Relaxed structures: PdSi

In PdSi, one Si atom in 16 was replaced by C, Zn or Sb. All runs used one cell of 32 atoms, in which the atoms and the lattice relaxed.

C substituting for Si in PdSi (Pnma), 1 in 16, relaxed in PBE:
32
Lattice="-5.6986 0 -6.412 5.6436 0 -6.3612 5.6711 -6.7079 0.0254" pbc="T T T"
Pd -0.113 -0.911 -11.459
Pd 2.746 -4.192 -10.791
Si 6.615 -5.855 -9.973
Si 0.858 -2.45 -9.757
Si 4.564 -4.192 -9.103
Si -1.113 -0.951 -9.132
Pd 2.809 -5.925 -8.257
Pd 8.422 -5.936 -8.291
Pd 2.809 -2.46 -8.257
Pd 5.582 -5.95 -7.668
Pd 5.582 -2.435 -7.668
Pd 0.015 -2.428 -7.439
Si 7.46 -4.192 -6.905
Si 1.719 -4.192 -6.767
Si -3.935 -0.882 -6.758
Si 1.736 -0.795 -6.732
Si -1.907 -2.523 -5.97
Si 3.776 -5.888 -5.911
Si 9.435 -5.862 -5.919
Si 3.776 -2.497 -5.911
Pd 5.472 -4.192 -5.52
Pd -0.136 -4.192 -5.124
Pd -0.086 -0.766 -5.072
Pd 2.702 -4.192 -4.452
Pd -2.933 -0.866 -4.41
Pd 2.738 -0.811 -4.384
C 6.327 -4.192 -3.676
Si 0.972 -2.53 -3.612
Si 6.557 -5.935 -3.345
Si -1.085 -0.726 -2.745
Pd 2.779 -2.449 -1.929
Pd 5.714 -5.957 -1.027

Zn substituting for Si in PdSi (Pnma), 1 in 16, relaxed in PBE:
32
Lattice="-5.6722 0 -6.2563 5.6624 0 -6.2473 5.6673 -6.7961 0.0045" pbc="T T T"
Pd -0.024 -0.879 -11.277
Pd 2.825 -4.248 -10.591
Si 6.66 -5.945 -9.812
Si 0.99 -2.586 -9.789
Si 4.651 -4.248 -8.933
Si -1.024 -0.899 -8.95
Pd 8.476 -5.982 -8.162
Pd 2.859 -5.943 -8.181
Pd 2.859 -2.552 -8.181
Pd 5.664 -5.984 -7.464
Pd 5.664 -2.511 -7.464
Pd 0.071 -2.447 -7.394
Si 1.773 -4.248 -6.715
Si 7.498 -4.248 -6.728
Si -3.825 -0.849 -6.662
Si 1.842 -0.85 -6.657
Si 9.515 -5.959 -5.833
Si 3.85 -5.917 -5.8
Si 3.85 -2.578 -5.8
Si -1.819 -2.536 -5.842
Pd -0.055 -4.248 -5.067
Pd 5.694 -4.248 -5.111
Pd -0.019 -0.82 -5.025
Pd 2.737 -4.248 -4.383
Pd 2.811 -0.856 -4.323
Pd -2.856 -0.843 -4.327
Si 0.998 -2.55 -3.564
Si 6.662 -5.909 -3.532
Zn 4.656 -4.248 -2.671
Si -1.02 -0.8 -2.698
Pd 2.814 -2.513 -1.915
Pd 5.743 -6.048 -1.137

Sb substituting for Si in PdSi (Pnma), 1 in 16, relaxed in PBE:
32
Lattice="-5.7022 0 -6.2293 5.6918 0 -6.2198 5.697 -6.9581 0.0048" pbc="T T T"
Pd -0.037 -0.926 -11.233
Pd 2.847 -4.349 -10.543
Si 6.659 -6.102 -9.791
Si 1.088 -2.583 -9.822
Si 4.673 -4.349 -8.89
Si -1.019 -0.841 -8.892
Pd 8.49 -6.186 -8.104
Pd 2.863 -6.085 -8.149
Pd 2.863 -2.613 -8.149
Pd 5.691 -6.076 -7.423
Pd 5.691 -2.622 -7.423
Pd 0.066 -2.454 -7.347
Si 1.789 -4.349 -6.705
Si 7.551 -4.349 -6.703
Si -3.85 -0.853 -6.628
Si 1.847 -0.887 -6.623
Si 3.854 -6.057 -5.79
Si 9.566 -6.122 -5.754
Si -1.828 -2.576 -5.764
Si 3.854 -2.64 -5.79
Pd -0.051 -4.349 -5.051
Pd 5.742 -4.349 -5.092
Pd -0.032 -0.813 -5.009
Pd 2.721 -4.349 -4.39
Pd 2.831 -0.902 -4.299
Pd -2.866 -0.838 -4.304
Si 6.79 -6.114 -3.593
Si 0.967 -2.596 -3.571
Si -1.014 -0.898 -2.667
Sb 4.675 -4.349 -2.609
Pd 2.798 -2.512 -1.884
Pd 5.768 -6.244 -1.117
